Computed properties of Si4GeCSn2 (Cm)

Si4GeCSn2 was built from Si2GeSn (Cm; itself made from Si by substitution) by replacing 50% of the Ge by C in an ordered pattern.

r2SCAN: meta-GGA DFT (VASP), gave the structure
PBEsol: plane-wave DFT (GPAW), relaxed for itself
PET-OMAD-S: machine-learned potential, relaxed for itself

Computing times, on virtual CPUs of a shared server
Method | k-points | One run
r2SCAN (VASP) | 9×6×9 | not given
r2SCAN (GPAW) | 9×6×9 | 9.1 min on 8 CPUs
PBEsol (GPAW) | 9×6×9 | 5.4 min on 8 CPUs
MS2 (GPAW) | 9×6×9 | 11 min on 8 CPUs
PET-OMAD-S | n/a | under 1 s on 1 CPU
One run is the wall time to compute the 8-atom cell from scratch, at fixed geometry with those k-points, plus any analysis of its bands, orbitals and charges, which differs between methods.

The density of states is a broadened average over interpolated bands, and can be 20% or more from the value at the Fermi level itself. The formation energy's elemental references include diamond-cubic C.

The crystal is monoclinic (Cm). Its primitive cell in JSON:
{"lattice_angstrom": [[0.0, 3.8687, 0.0], [-3.1239, 0.0, 5.9451], [4.1241, -1.9344, 5.9433]], "species": ["Si", "Si", "Si", "Si", "C", "Ge", "Sn", "Sn"], "fractional": [[0.2248, 0.4383, 0.4496], [0.3095, 0.0444, 0.619], [0.781, 0.5373, 0.5619], [0.5175, 0.1096, 0.0349], [0.4625, 0.8965, 0.925], [0.9638, 0.3462, 0.9277], [0.0207, 0.6751, 0.0413], [0.7203, 0.9526, 0.4406]]}

Property | Method and value
Formation energy (eV/atom) | r2SCAN gives 0.287, PBEsol gives 0.281, PET-OMAD-S gives 0.255
Volume per atom (Å³) | r2SCAN gives 20.84, PBEsol gives 20.68, PET-OMAD-S gives 20.63
Bulk modulus (GPa) | PET-OMAD-S gives 80
Density of states within 0.4 eV of E_F (states/eV per atom) | r2SCAN gives 0.10, PBEsol gives 0.15

It has no band gap in r2SCAN. The tight-binding model GFN1-xTB has no result, as it failed a test of convergence.

At 0 K, PET-OMAD-S finds no imaginary vibration in a supercell of 32 atoms. In r2SCAN it is unstable against its elements.